Relaxed structures: FeGaAl

In FeGaAl, every Al atom was replaced by Zn, In or Sn. Each began in the structure of FeGaAl, and the atoms and the lattice relaxed within its symmetry.

FeGaAl (Pmmm), spin-polarized, relaxed in LDA (GPAW):
{"group": "Pmmm", "cell": {"a": 2.64, "b": 4.016, "c": 4.05}, "sites": [["Al", "1d", 0.5, 0, 0.5], ["Fe", "1a", 0, 0, 0], ["Ga", "1f", 0.5, 0.5, 0]]}

FeGaAl (Pmmm), spin-polarized, relaxed in r2SCAN (GPAW) (doubtful):
{"group": "Pmmm", "cell": {"a": 2.586, "b": 4.223, "c": 4.253}, "sites": [["Al", "1d", 0.5, 0, 0.5], ["Fe", "1a", 0, 0, 0], ["Ga", "1f", 0.5, 0.5, 0]]}

FeGaZn (Pmmm), spin-polarized, relaxed in r2SCAN (GPAW) (doubtful):
{"group": "Pmmm", "cell": {"a": 2.563, "b": 4.249, "c": 4.366}, "sites": [["Fe", "1a", 0, 0, 0], ["Ga", "1f", 0.5, 0.5, 0], ["Zn", "1d", 0.5, 0, 0.5]]}

FeGaIn (Pmmm), spin-polarized, relaxed in r2SCAN (GPAW) (doubtful):
{"group": "Pmmm", "cell": {"a": 2.733, "b": 4.238, "c": 4.674}, "sites": [["Fe", "1a", 0, 0, 0], ["Ga", "1f", 0.5, 0.5, 0], ["In", "1d", 0.5, 0, 0.5]]}

FeGaSn (Pmmm), not the ground state, unstable to distortion according to a learned potential, relaxed in LDA (GPAW) (doubtful):
{"group": "Pmmm", "cell": {"a": 2.828, "b": 4.03, "c": 4.262}, "sites": [["Fe", "1a", 0, 0, 0], ["Ga", "1f", 0.5, 0.5, 0], ["Sn", "1d", 0.5, 0, 0.5]]}

FeGaSn (Pmmm), not the ground state, unstable to distortion according to a learned potential, relaxed in r2SCAN (GPAW) (doubtful):
{"group": "Pmmm", "cell": {"a": 2.868, "b": 4.091, "c": 4.332}, "sites": [["Fe", "1a", 0, 0, 0], ["Ga", "1f", 0.5, 0.5, 0], ["Sn", "1d", 0.5, 0, 0.5]]}

FeGaIn (Pmmm), held on the lattice of FeGaAl, spin-polarized, relaxed in PBEsol (VASP):
{"group": "Pmmm", "cell": {"a": 2.66, "b": 4.039, "c": 4.08}, "sites": [["Fe", "1a", 0, 0, 0], ["Ga", "1f", 0.5, 0.5, 0], ["In", "1d", 0.5, 0, 0.5]]}

FeGaIn (Pmmm), held on the lattice of FeGaAl, spin-polarized, relaxed in r2SCAN (GPAW) (doubtful):
{"group": "Pmmm", "cell": {"a": 2.586, "b": 4.223, "c": 4.253}, "sites": [["Fe", "1a", 0, 0, 0], ["Ga", "1f", 0.5, 0.5, 0], ["In", "1d", 0.5, 0, 0.5]]}
